Computed properties of BaSnS2 (Pm)

The starting structure is a calculated one from the Alexandria database (agm005707531).

Method
Structure relaxed by r2SCAN in the program VASP. Relaxed separately: the hybrid HSE06 (VASP).

Computing times, on virtual CPUs of a shared Intel Xeon server
Method | k-points | One run
r2SCAN (VASP) | 7×6×5 | not given
GLLB-SC (GPAW) | 7×6×5 | 86 s on 2 CPUs
MN15-L (VASP) | 7×6×5 | not given
HSEsol (VASP) | 4×4×3 | not given
HSE06 (VASP) | 4×4×3 | not given
One run is the wall time to compute the 4-atom cell from scratch, at fixed geometry with those k-points, plus any analysis of its bands, orbitals and charges, which differs between methods. Semilocal runs correct the energies, forces and stresses of HSE06 (VASP) for a coarse k-mesh, and a single run's time leaves them out.

The formation energy's elemental references include the S8 molecule. A mobility here is the drift mobility that phonons alone allow, with no impurities, defects or alloy disorder; a Hall mobility can be 0.6 to 2 times that. It is from the Boltzmann equation at the r2SCAN geometry, with bands fitted to a separate HSE06 run and spin–orbit coupling added. The phonons and couplings are PBEsol's, as the program for them takes no meta-GGA. The phonons are adjusted to match the speeds of sound and zone-centre vibrations of r2SCAN (VASP), and PBEsol's permittivity is lowered by a rule tuned to measured ones. In tests with r2SCAN the mobility was 0.7 to 1.2 times the highest measured one for the purest crystals (Si, Ge, GaAs and InP). Across 33 crystals this ratio was typically 1.3, as it was with PBEsol, and between 0.8 and 5 in four cases out of five. A change of under about 10% can be numerical. The HSE06 k-mesh is coarse, which can put its gap about 0.05 eV off.

Structure
The crystal is monoclinic (Pm). Its primitive cell in POSCAR format:
BaSnS2
1.0
4.4062 0 -0.0423
0 4.3607 0
-1.5354 0 5.9377
S Sn Ba
2 1 1
Direct
0.2659 0 0.543
0.5265 0.5 0.1074
0.6131 0.5 0.5221
0.9925 0 0.9958

Properties
Method | Band gap (eV) | Formation energy (eV/atom) | Volume per atom (Å³) | Electron mobility at 300 K (mean over directions), in cm²/(V s)
r2SCAN | 1.03 | −1.495 | 28.45 | 90.7
HSE06 | 1.26 | −1.384 | 28.28 | n/a

In r2SCAN the gap is nearly direct; the valence edge is mainly S p and Sn s; the conduction edge is mainly Sn p. Local-orbital PBEsol+D3 in the program SIESTA disagrees on the band gap, giving 0.59 eV. GLLB-SC in the program GPAW disagrees on the band gap, giving 1.62 eV.

Experiment
A sample of this composition has been made, with a cell that fits P21/c (Gunatilleke et al., 2022).

Stability
At 0 K, r2SCAN finds no imaginary vibration at the zone centre.